Computed properties of GaAl3In2N6 (P3m1)

This crystal was built from GaAl3B2N6 (P3m1; itself made from AlN by substitution) by replacing B by In.

We optimised the atoms and lattice with plane-wave PBE in VASP, keeping the symmetry. We then ran the hybrid HSE06@PBE (GPAW) on the result. For comparison we relaxed it with the machine-learned potential PET-MAD-S 1.6.

Computing times, on virtual CPUs of a shared server
Method | k-points | One run
PBE (VASP) | 11×11×2 | not given
rSCAN (VASP) | 11×11×2 | not given
HSE06@PBE (GPAW) | 6×6×1 | 2.4 min on 4 CPUs
PET-MAD-S 1.6 | n/a | under 1 s on 1 CPU
One run is the wall time to compute the 12-atom cell from scratch, at fixed geometry with those k-points, plus any analysis of its bands, orbitals and charges, which differs between methods.

Trigonal, P3m1 (No. 156), with a = 3.282 Å, c = 16.149 Å
In 1c (2/3, 1/3, 0.1620), 1c (2/3, 1/3, 0.5051)
N 1c (2/3, 1/3, 0.2987), 1b (1/3, 2/3, 0.1061), 1c (2/3, 1/3, 0.6412), 1b (1/3, 2/3, 0.4494), 1c (2/3, 1/3, 0.9546), 1b (1/3, 2/3, 0.8026)
Al 1b (1/3, 2/3, 0.3330), 1c (2/3, 1/3, 0.8373), 1b (1/3, 2/3, 0.9898)
Ga 1b (1/3, 2/3, 0.6803)

Al has 4 N at 1.88 to 1.98 Å; In has 4 N at 2.10 to 2.21 Å; Ga has 4 N at 1.97 to 2.00 Å.

At 0 K, PET-MAD-S 1.6 finds no imaginary vibration in a supercell of 48 atoms.

Band gap (eV): PBE gives 0.81, HSE06@PBE gives 1.88
Formation energy (eV/atom): PBE gives −0.650, PET-MAD-S 1.6 gives −0.881
Volume per atom (Å³): PBE gives 12.55, PET-MAD-S 1.6 gives 12.23
Bulk modulus (GPa): PET-MAD-S 1.6 gives 179
Harmonic-mean electron mass (m_e): PBE gives 0.178
Harmonic-mean hole mass (m_e): PBE gives 0.67

In PBE the gap is direct; the valence edge is mainly N p.